Relaxed structures: YRu2Si2

In YRu2Si2, one Y atom in 5 was replaced by Ca, Ce or Hf. All runs used one cell of 25 atoms, in which the atoms and the lattice relaxed.

Ca substituting for Y in YRu2Si2 (I4/mmm), 1 in 5, relaxed in r2SCAN:
{"group": "I4/m", "cell": {"a": 9.329, "c": 9.544}, "sites": [["Ca", "2a", 0, 0, 0], ["Ru", "4d", 0, 0.5, 0.25], ["Ru", "16i", 0.0998, 0.2, 0.2512], ["Si", "4e", 0, 0, 0.367], ["Si", "16i", 0.1003, 0.6999, 0.1339], ["Y", "8h", 0.1, 0.699, 0.5]]}

Ca substituting for Y in YRu2Si2 (I4/mmm), 1 in 5, relaxed in PBEsol:
{"group": "I4/m", "cell": {"a": 9.267, "c": 9.508}, "sites": [["Ca", "2a", 0, 0, 0], ["Ru", "4d", 0, 0.5, 0.25], ["Ru", "16i", 0.0998, 0.2, 0.2511], ["Si", "4e", 0, 0, 0.3684], ["Si", "16i", 0.1003, 0.6999, 0.1322], ["Y", "8h", 0.0999, 0.6991, 0.5]]}

Ce substituting for Y in YRu2Si2 (I4/mmm), 1 in 5, relaxed in r2SCAN:
{"group": "I4/m", "cell": {"a": 9.323, "c": 9.56}, "sites": [["Ce", "2a", 0, 0, 0], ["Ru", "4d", 0, 0.5, 0.25], ["Ru", "16i", 0.1002, 0.2, 0.2501], ["Si", "4e", 0, 0, 0.3677], ["Si", "16i", 0.0996, 0.6998, 0.1333], ["Y", "8h", 0.1006, 0.7, 0.5]]}

Ce substituting for Y in YRu2Si2 (I4/mmm), 1 in 5, relaxed in PBEsol:
{"group": "I4/m", "cell": {"a": 9.255, "c": 9.525}, "sites": [["Ce", "2a", 0, 0, 0], ["Ru", "4d", 0, 0.5, 0.25], ["Ru", "16i", 0.1003, 0.2, 0.2502], ["Si", "4e", 0, 0, 0.3692], ["Si", "16i", 0.0994, 0.7, 0.1314], ["Y", "8h", 0.1006, 0.7, 0.5]]}

Hf substituting for Y in YRu2Si2 (I4/mmm), 1 in 5, relaxed in r2SCAN:
{"group": "I4/m", "cell": {"a": 9.276, "c": 9.453}, "sites": [["Hf", "2a", 0, 0, 0], ["Ru", "4d", 0, 0.5, 0.25], ["Ru", "16i", 0.099, 0.1989, 0.2452], ["Si", "4e", 0, 0, 0.3664], ["Si", "16i", 0.1014, 0.6991, 0.1307], ["Y", "8h", 0.0993, 0.7018, 0.5]]}

Hf substituting for Y in YRu2Si2 (I4/mmm), 1 in 5, relaxed in PBEsol:
{"group": "I4/m", "cell": {"a": 9.211, "c": 9.436}, "sites": [["Hf", "2a", 0, 0, 0], ["Ru", "4d", 0, 0.5, 0.25], ["Ru", "16i", 0.0989, 0.1988, 0.2454], ["Si", "4e", 0, 0, 0.3684], ["Si", "16i", 0.1016, 0.699, 0.1294], ["Y", "8h", 0.0994, 0.7016, 0.5]]}
